Computed properties of Sr2InPO6 (P4/mmm)

This crystal was modelled from Ba2InVO6 (P4/mmm; itself made from SrTiO3 by substitution) by replacing Ba by Sr, then replacing V by P.

The geometry is from r2SCAN (VASP, 520 eV cutoff) under symmetry constraints. Single-point runs followed with the hybrid HSE06 (VASP). Values from PBEsol (VASP) follow a separate relaxation.

Computing times, on virtual CPUs of a shared Intel Xeon server
Method | k-points | One run
r2SCAN (VASP) | 8×8×4 | not given
r2SCAN (GPAW) | 8×8×4 | 5.2 min on 6 CPUs
PBEsol (VASP) | 8×8×4 | not given
r2SCAN+rVV10 (VASP) | 8×8×4 | not given
HSE06 (VASP) | 4×4×2 | not given
One run is the wall time to compute the 10-atom cell from scratch, at fixed geometry with those k-points, plus any analysis of its bands, orbitals and charges, which differs between methods.

A machine-learned potential finds that this structure, once disturbed, distorts and gains at least 411 meV per atom. The formation energy's elemental references include orthorhombic P.

data_Sr2InPO6
_symmetry_space_group_name_H-M 'P4/mmm'
_symmetry_Int_Tables_number 123
_cell_length_a 4.009
_cell_length_b 4.009
_cell_length_c 7.636
_cell_angle_alpha 90
_cell_angle_beta 90
_cell_angle_gamma 90
loop_
_atom_site_label
_atom_site_fract_x
_atom_site_fract_y
_atom_site_fract_z
O1 0 0.5 0
O2 0.5 0.5 0.2023
O3 0 0.5 0.5
P1 0.5 0.5 0
In1 0.5 0.5 0.5
Sr1 0 0 0.2448

In has 6 O at 2.00 to 2.27 Å; P has 6 O at 1.54 to 2.00 Å.

Band gap (eV): r2SCAN gives 0.73, HSE06 gives 1.57, PBEsol gives 0.11
Formation energy (eV/atom): r2SCAN gives −2.356, PBEsol gives −2.217
Volume per atom (Å³): r2SCAN gives 12.27, PBEsol gives 12.18
Harmonic-mean electron mass (m_e): r2SCAN gives 0.317

In r2SCAN the gap is indirect; the valence edge is mainly O p and In d.

At 0 K, the machine-learned potential MACE-MPA-0 finds it unstable, with imaginary vibration at the zone centre (down to 576i cm⁻¹).